Relaxed structures: NbW2S6

Sheets with different numbers of layers were taken from layered NbW2S6, stacked as in the bulk. Each sheet stands free in vacuum, and its atoms and in-plane lattice relaxed.

A sheet of NbW2S6 (Cm), 2 layers, relaxed in PBE+D3(BJ) (GPAW):
18
Lattice="3.2131 0 0 -1.6066 8.3635 0 0 0 22.0493" pbc="T T F"
S 0 1.873 6.509
S 1.607 4.602 6.481
S 0 7.481 6.507
W 0 0.035 8.067
W 1.607 2.782 8.069
Nb 0 5.556 8.062
S 0 1.87 9.62
S 1.607 4.611 9.634
S 0 7.473 9.608
S 1.607 2.823 12.437
S 0 5.586 12.43
S 1.607 8.323 12.414
Nb 1.607 0.904 13.982
W 0 3.75 13.977
W 1.607 6.495 13.98
S 1.607 2.83 15.536
S 0 5.585 15.54
S 1.607 8.317 15.567
